Relaxed structures: LiCuO

In LiCuO, every Li atom was replaced by Na, K or Rb. Each began in the structure of LiCuO, and the atoms and the lattice relaxed within its symmetry.

LiCuO (I4/mmm), relaxed in r2SCAN:
{"group": "I4/mmm", "cell": {"a": 8.393, "c": 3.824}, "sites": [["Cu", "8h", 0.1588, 0.1588, 0.5], ["Li", "8i", 0, 0.3518, 0], ["O", "8j", 0, 0.3096, 0.5]]}

LiCuO (I4/mmm), relaxed in r2SCAN+D3(BJ):
{"group": "I4/mmm", "cell": {"a": 8.346, "c": 3.778}, "sites": [["Cu", "8h", 0.1591, 0.1591, 0.5], ["Li", "8i", 0, 0.3519, 0], ["O", "8j", 0, 0.3103, 0.5]]}

NaCuO (I4/mmm), relaxed in r2SCAN:
{"group": "I4/mmm", "cell": {"a": 8.749, "c": 4.665}, "sites": [["Cu", "8h", 0.1489, 0.1489, 0.5], ["Na", "8i", 0, 0.3268, 0], ["O", "8j", 0, 0.2948, 0.5]]}

KCuO (I4/mmm), relaxed in r2SCAN:
{"group": "I4/mmm", "cell": {"a": 9.245, "c": 5.488}, "sites": [["Cu", "8h", 0.1392, 0.1392, 0.5], ["K", "8i", 0, 0.3102, 0], ["O", "8j", 0, 0.2783, 0.5]]}

RbCuO (I4/mmm), relaxed in r2SCAN:
{"group": "I4/mmm", "cell": {"a": 9.477, "c": 5.822}, "sites": [["Cu", "8h", 0.1355, 0.1355, 0.5], ["O", "8j", 0, 0.2714, 0.5], ["Rb", "8i", 0, 0.3047, 0]]}

RbCuO (I4/mmm), relaxed in r2SCAN+D3(BJ):
{"group": "I4/mmm", "cell": {"a": 9.398, "c": 5.776}, "sites": [["Cu", "8h", 0.1363, 0.1363, 0.5], ["O", "8j", 0, 0.2732, 0.5], ["Rb", "8i", 0, 0.3034, 0]]}
